Relaxed structures: B4PAs2Sb

In B4PAs2Sb, one B atom in 16 (next to 4 As) was replaced by C, Si or Ge. All runs used one cell of 32 atoms, in which the atoms and the lattice relaxed.

B4PAs2Sb (R3m), relaxed in BEEF-vdW (VASP):
{"group": "R3m", "cell": {"a": 3.45, "c": 33.899}, "sites": [["As", "3a", 0, 0, 0.0028], ["As", "3a", 0, 0, 0.7515], ["B", "3a", 0, 0, 0.0645], ["B", "3a", 0, 0, 0.3159], ["B", "3a", 0, 0, 0.5553], ["B", "3a", 0, 0, 0.8135], ["P", "3a", 0, 0, 0.4983], ["Sb", "3a", 0, 0, 0.2482]]}

C substituting for B (next to 4 As) in B4PAs2Sb (R3m), 1 in 16, relaxed in r2SCAN (our DFT code):
{"group": "R3m", "cell": {"a": 6.848, "c": 33.486}, "sites": [["As", "3a", 0, 0, 0.2489], ["As", "3a", 0, 0, 0.9963], ["As", "9b", 0.0001, 0.5001, 0.9972], ["As", "9b", 0.0042, 0.5021, 0.2488], ["B", "3a", 0, 0, 0.1869], ["B", "3a", 0, 0, 0.4442], ["B", "3a", 0, 0, 0.684], ["B", "9b", 0, 0.5, 0.4444], ["B", "9b", 0.0007, 0.5003, 0.6834], ["B", "9b", 0.0008, 0.5004, 0.9358], ["B", "9b", 0.1675, 0.3351, 0.5202], ["C", "3a", 0, 0, 0.9355], ["P", "3a", 0, 0, 0.5023], ["P", "9b", 0.0002, 0.5001, 0.5019], ["Sb", "3a", 0, 0, 0.7518], ["Sb", "9b", 0.001, 0.5005, 0.7516]]}

C substituting for B (next to 4 As) in B4PAs2Sb (R3m), 1 in 16, relaxed in PBEsol (our DFT code):
{"group": "R3m", "cell": {"a": 6.819, "c": 33.336}, "sites": [["As", "3a", 0, 0, 0.0037], ["As", "3a", 0, 0, 0.7512], ["As", "9b", 0.1667, 0.3334, 0.3361], ["As", "9b", 0.1684, 0.3367, 0.0845], ["B", "3a", 0, 0, 0.316], ["B", "3a", 0, 0, 0.5556], ["B", "3a", 0, 0, 0.8132], ["B", "9b", 0.0019, 0.501, 0.8132], ["B", "9b", 0.1667, 0.3334, 0.8888], ["B", "9b", 0.167, 0.334, 0.65], ["B", "9b", 0.1673, 0.3346, 0.3976], ["C", "3a", 0, 0, 0.0646], ["P", "3a", 0, 0, 0.4974], ["P", "9b", 0, 0.5, 0.4979], ["Sb", "3a", 0, 0, 0.2483], ["Sb", "9b", 0.1672, 0.3344, 0.5819]]}

C substituting for B (next to 4 As) in B4PAs2Sb (R3m), 1 in 16, relaxed in BEEF-vdW (VASP):
{"group": "R3m", "cell": {"a": 6.899, "c": 33.758}, "sites": [["As", "3a", 0, 0, 0.2487], ["As", "3a", 0, 0, 0.9965], ["As", "9b", 0, 0.5, 0.9973], ["As", "9b", 0.005, 0.5025, 0.2487], ["B", "3a", 0, 0, 0.1866], ["B", "3a", 0, 0, 0.4445], ["B", "3a", 0, 0, 0.6841], ["B", "9b", 0.0006, 0.5003, 0.6835], ["B", "9b", 0.0006, 0.5003, 0.9357], ["B", "9b", 0.1667, 0.3334, 0.778], ["B", "9b", 0.1673, 0.3347, 0.52], ["C", "3a", 0, 0, 0.9354], ["P", "3a", 0, 0, 0.5022], ["P", "9b", 0.0001, 0.5001, 0.5019], ["Sb", "3a", 0, 0, 0.7519], ["Sb", "9b", 0.0009, 0.5004, 0.7517]]}

C substituting for B (next to 4 As) in B4PAs2Sb (R3m), 1 in 16, relaxed in HSE06 (VASP):
{"group": "R3m", "cell": {"a": 6.823, "c": 33.384}, "sites": [["As", "3a", 0, 0, 0.2489], ["As", "3a", 0, 0, 0.9962], ["As", "9b", 0.0002, 0.5001, 0.9972], ["As", "9b", 0.004, 0.502, 0.2489], ["B", "3a", 0, 0, 0.1869], ["B", "3a", 0, 0, 0.4443], ["B", "3a", 0, 0, 0.684], ["B", "9b", 0, 0.5, 0.4444], ["B", "9b", 0.0007, 0.5004, 0.9358], ["B", "9b", 0.0009, 0.5005, 0.6833], ["B", "9b", 0.1676, 0.3353, 0.5203], ["C", "3a", 0, 0, 0.9354], ["P", "3a", 0, 0, 0.5025], ["P", "9b", 0.0004, 0.5002, 0.5019], ["Sb", "3a", 0, 0, 0.7518], ["Sb", "9b", 0.001, 0.5005, 0.7515]]}

Si substituting for B (next to 4 As) in B4PAs2Sb (R3m), 1 in 16, relaxed in r2SCAN (our DFT code):
{"group": "R3m", "cell": {"a": 6.934, "c": 33.817}, "sites": [["As", "3a", 0, 0, 0.0029], ["As", "3a", 0, 0, 0.2482], ["As", "9b", 0.0257, 0.5128, 0.2466], ["As", "9b", 0.167, 0.334, 0.3308], ["B", "3a", 0, 0, 0.1864], ["B", "3a", 0, 0, 0.444], ["B", "3a", 0, 0, 0.6843], ["B", "9b", 0.0004, 0.5002, 0.4444], ["B", "9b", 0.002, 0.501, 0.9356], ["B", "9b", 0.0038, 0.5019, 0.1852], ["B", "9b", 0.169, 0.338, 0.0185], ["P", "3a", 0, 0, 0.5005], ["P", "9b", 0.167, 0.3341, 0.8351], ["Sb", "3a", 0, 0, 0.7522], ["Sb", "9b", 0.1672, 0.3344, 0.086], ["Si", "3a", 0, 0, 0.9351]]}

Si substituting for B (next to 4 As) in B4PAs2Sb (R3m), 1 in 16, relaxed in PBEsol (our DFT code):
{"group": "R3m", "cell": {"a": 6.903, "c": 33.692}, "sites": [["As", "3a", 0, 0, 0.0032], ["As", "3a", 0, 0, 0.2482], ["As", "9b", 0.0271, 0.5135, 0.2464], ["As", "9b", 0.167, 0.334, 0.3308], ["B", "3a", 0, 0, 0.1863], ["B", "3a", 0, 0, 0.444], ["B", "3a", 0, 0, 0.6843], ["B", "9b", 0.0004, 0.5002, 0.4445], ["B", "9b", 0.0023, 0.5012, 0.9356], ["B", "9b", 0.0036, 0.5018, 0.185], ["B", "9b", 0.1691, 0.3382, 0.0185], ["P", "3a", 0, 0, 0.5006], ["P", "9b", 0.167, 0.334, 0.8353], ["Sb", "3a", 0, 0, 0.752], ["Sb", "9b", 0.1672, 0.3343, 0.0859], ["Si", "3a", 0, 0, 0.9351]]}

Si substituting for B (next to 4 As) in B4PAs2Sb (R3m), 1 in 16, relaxed in BEEF-vdW (VASP):
{"group": "R3m", "cell": {"a": 6.982, "c": 34.083}, "sites": [["As", "3a", 0, 0, 0.7519], ["As", "3a", 0, 0, 0.9969], ["As", "9b", 0.0007, 0.5003, 0.0025], ["As", "9b", 0.1798, 0.3597, 0.0869], ["B", "3a", 0, 0, 0.3156], ["B", "3a", 0, 0, 0.5557], ["B", "3a", 0, 0, 0.8139], ["B", "9b", 0.0048, 0.5024, 0.3147], ["B", "9b", 0.1669, 0.3337, 0.8886], ["B", "9b", 0.1678, 0.3355, 0.3978], ["B", "9b", 0.1686, 0.3372, 0.1485], ["P", "3a", 0, 0, 0.4996], ["P", "9b", 0.0007, 0.5004, 0.4983], ["Sb", "3a", 0, 0, 0.2477], ["Sb", "9b", 0.001, 0.5005, 0.2473], ["Si", "3a", 0, 0, 0.0649]]}

Ge substituting for B (next to 4 As) in B4PAs2Sb (R3m), 1 in 16, relaxed in r2SCAN (our DFT code):
{"group": "R3m", "cell": {"a": 6.942, "c": 33.935}, "sites": [["As", "3a", 0, 0, 0.7517], ["As", "3a", 0, 0, 0.9957], ["As", "9b", 0.0005, 0.5002, 0.0025], ["As", "9b", 0.1828, 0.3656, 0.0873], ["B", "3a", 0, 0, 0.3156], ["B", "3a", 0, 0, 0.5561], ["B", "3a", 0, 0, 0.8136], ["B", "9b", 0.005, 0.5025, 0.3145], ["B", "9b", 0.1669, 0.3337, 0.889], ["B", "9b", 0.1673, 0.3346, 0.3977], ["B", "9b", 0.1691, 0.3382, 0.1483], ["Ge", "3a", 0, 0, 0.0647], ["P", "3a", 0, 0, 0.4999], ["P", "9b", 0.0005, 0.5002, 0.4984], ["Sb", "3a", 0, 0, 0.2478], ["Sb", "9b", 0.0013, 0.5007, 0.2473]]}

Ge substituting for B (next to 4 As) in B4PAs2Sb (R3m), 1 in 16, relaxed in PBEsol (our DFT code):
{"group": "R3m", "cell": {"a": 6.912, "c": 33.806}, "sites": [["As", "3a", 0, 0, 0.7517], ["As", "3a", 0, 0, 0.9953], ["As", "9b", 0.0005, 0.5003, 0.0025], ["As", "9b", 0.1835, 0.3669, 0.0874], ["B", "3a", 0, 0, 0.3156], ["B", "3a", 0, 0, 0.556], ["B", "3a", 0, 0, 0.8136], ["B", "9b", 0.0053, 0.5026, 0.3145], ["B", "9b", 0.1669, 0.3338, 0.8888], ["B", "9b", 0.1676, 0.3352, 0.3977], ["B", "9b", 0.169, 0.338, 0.1485], ["Ge", "3a", 0, 0, 0.0647], ["P", "3a", 0, 0, 0.4998], ["P", "9b", 0.0004, 0.5002, 0.4982], ["Sb", "3a", 0, 0, 0.248], ["Sb", "9b", 0.0013, 0.5006, 0.2474]]}

Ge substituting for B (next to 4 As) in B4PAs2Sb (R3m), 1 in 16, relaxed in BEEF-vdW (VASP):
{"group": "R3m", "cell": {"a": 6.993, "c": 34.224}, "sites": [["As", "3a", 0, 0, 0.0047], ["As", "3a", 0, 0, 0.2482], ["As", "9b", 0.0338, 0.5169, 0.2458], ["As", "9b", 0.1669, 0.3338, 0.3309], ["B", "3a", 0, 0, 0.1862], ["B", "3a", 0, 0, 0.4442], ["B", "3a", 0, 0, 0.6845], ["B", "9b", 0.0004, 0.5002, 0.4447], ["B", "9b", 0.0014, 0.5007, 0.9355], ["B", "9b", 0.0052, 0.5026, 0.1847], ["B", "9b", 0.1693, 0.3385, 0.019], ["Ge", "3a", 0, 0, 0.9353], ["P", "3a", 0, 0, 0.5], ["P", "9b", 0.1669, 0.3339, 0.8349], ["Sb", "3a", 0, 0, 0.7523], ["Sb", "9b", 0.1673, 0.3347, 0.0861]]}
